Computed properties of CsAuF2 (R-3m)

This crystal was derived from CsAgF2 (R-3m; itself made from CsF by substitution) by replacing Ag by Au.

The geometry is from PBE (GPAW, 600 eV cutoff) under symmetry constraints. Single-point runs followed with the hybrid PBE0 (VASP) and r2SCAN+D3(BJ) (VASP). Values from the machine-learned potential PET-MAD-S 1.6 follow a separate relaxation.

Computing times, on virtual CPUs of a shared server
Method | k-points | One run
PBE (GPAW) | 8×8×8 | 97 s on 2 CPUs
r2SCAN+D3(BJ) (VASP) | 8×8×8 | not given
PBE0 (VASP) | 5×5×5 | not given
PET-MAD-S 1.6 | n/a | under 1 s on 1 CPU
One run is the wall time to compute the 4-atom cell from scratch, at fixed geometry with those k-points, plus any analysis of its bands, orbitals and charges, which differs between methods.

A machine-learned potential finds that this structure, once disturbed, distorts and gains at least 382 meV per atom.

The crystal is trigonal (R-3m). Its primitive cell in fractional coordinates:
a, b, c = 4.116, 4.116, 6.194 Å; α, β, γ = 109.4°, 109.4°, 60°
F 0.7266 0.7266 0.1797
F 0.2734 0.2734 0.8203
Au 0 0 0
Cs 0.5 0.5 0.5

Cs has 6 F at 3.00 Å; Au has 6 F at 2.59 Å.

Property | Method and value
Band gap (eV) | PBE gives 0.41, PBE0 gives 2.78, r2SCAN+D3(BJ) gives 0.74
Formation energy (eV/atom) | PBE gives −1.345, PET-MAD-S 1.6 gives −1.521
Volume per atom (Å³) | PBE gives 20.98, PET-MAD-S 1.6 gives 19.54
Harmonic-mean electron mass (m_e) | PBE gives 0.534, r2SCAN+D3(BJ) gives 0.540

In PBE the gap is indirect; the valence edge is mainly Au d and F p.

At 0 K, PET-MAD-S 1.6 finds it unstable, with imaginary vibration at the zone centre (down to 140i cm⁻¹).